Crystal record: NbHf2MoC4 (Cmm2)

This crystal was modelled from NbW2MoC4 (Cmm2; itself made from WMoC2 by substitution) by replacing W by Hf.

GPAW relaxed the cell in PBE, with GPAW's PBE PAW data sets, plane waves to 550 eV, Gaussian smearing of 0.1 eV. A copy was also relaxed with the machine-learned potential MACE-MPA-0 and PBEsol (VASP).

Computing times, on virtual CPUs of a shared server
Method | k-points | One run
PBE (GPAW) | 9×9×8 | 2.3 min on 4 CPUs
PBEsol (VASP) | 9×9×8 | not given
rSCAN (VASP) | 9×9×8 | not given
MACE-MPA-0 | n/a | under 1 s on 1 CPU
One run is the wall time to compute the 8-atom cell from scratch, at fixed geometry with those k-points, plus any analysis of its bands, orbitals and charges, which differs between methods.

The density of states is a broadened average over interpolated bands, and can be 20% or more from the value at the Fermi level itself. The formation energy's elemental references include diamond-cubic C.

Property | PBE | MACE-MPA-0 | PBEsol
Formation energy (eV/atom) | −0.127 | −0.192 | −0.136
Volume per atom (Å³) | 12.06 | 12.04 | 11.74
Bulk modulus (GPa) | n/a | 276 | n/a
Density of states at E_F (states/eV per atom) | 0.73 | n/a | 0.70

It has no band gap in PBE.

At 0 K, MACE-MPA-0 finds no imaginary vibration in a supercell of 64 atoms.

The crystal is orthorhombic (Cmm2). Its primitive cell in POSCAR format:
NbHf2MoC4
1.0
2.8797 -3.1068 0
2.8797 3.1068 0
0 0 5.3912
C Nb Mo Hf
4 1 1 2
Direct
0 0.5 0.9792
0.2426 0.2426 0.5205
0.5 0 0.9792
0.7574 0.7574 0.5205
0.5 0.5 0.8303
0 0 0.8291
0.2481 0.7519 0.3373
0.7519 0.2481 0.3373